Monoclinic Mg2La8Ag4ZnCu from first principles

This crystal was modelled from MgSc4Ag2Zn (R-3m) by replacing Sc by La, then replacing 50% of the Zn by Cu in an ordered pattern.

r2SCAN: meta-GGA DFT (our DFT code), gave the structure
HSE06: hybrid DFT (our DFT code), relaxed for itself
PBEsol: plane-wave DFT (our DFT code), relaxed for itself
PET-OMAD-S: machine-learned potential, relaxed for itself

Computing times, on virtual CPUs of a shared AMD EPYC server
Method | k-points | One run
r2SCAN (our DFT code) | 6×4×4 | 2.7 min on 2 CPUs
r2SCAN (VASP) | 6×4×4 | not given
PBEsol (our DFT code) | 6×4×4 | 1.9 min on 2 CPUs
r2SCAN+D4 (our DFT code) | 6×4×4 | 1.9 min on 2 CPUs
HSE06 (our DFT code) | 6×4×4 | 2.5 min on 12 CPUs
PET-OMAD-S | n/a | under 1 s on 1 CPU
One run is the wall time to compute the 16-atom cell from scratch, at fixed geometry with those k-points, plus any analysis of its bands, orbitals and charges, which differs between methods.

HSE06 tends to make a metal's bands too wide and its moments too large, so a GGA is often nearer to measurement. The density of states is a broadened average over interpolated bands, and can be 20% or more from the value at the Fermi level itself.

The crystal is monoclinic (P2/m). Its primitive cell in POSCAR format:
Mg2La8Ag4ZnCu
1.0
0 -2.7143 -4.7014
-8.7906 -2.7175 1.569
0.0132 8.1204 -4.6883
Mg La Cu Zn Ag
2 8 1 1 4
Direct
0 0 0
0.5 0 0.5
0 0.5963 0.8752
0.5 0.5944 0.356
0 0.4037 0.1248
0.5 0.4056 0.644
0.5 0.8432 0.1118
0 0.8524 0.6192
0.5 0.1568 0.8882
0 0.1476 0.3808
0.5 0.5 0
0 0.5 0.5
0 0.2136 0.7333
0.5 0.2157 0.2442
0 0.7864 0.2667
0.5 0.7843 0.7558

Property | r2SCAN | HSE06 | PBEsol | PET-OMAD-S
Formation energy (eV/atom) | −0.206 | −0.222 | −0.170 | −0.271
Volume per atom (Å³) | 27.95 | 28.51 | 26.54 | 26.69
Bulk modulus (GPa) | n/a | n/a | 51 | 49
Density of states within 0.4 eV of E_F (states/eV per atom) | 0.97 | 0.85 | 1.04 | n/a
Shear modulus (GPa) | n/a | n/a | 11 | 8
Debye temperature from elasticity (K) | n/a | n/a | 147 | 124

It has no band gap in r2SCAN, and the states at the Fermi level are mainly La d. It has none in HSE06 either.

At 0 K, PBEsol finds it unstable, with imaginary vibration at the zone centre (down to 28i cm⁻¹).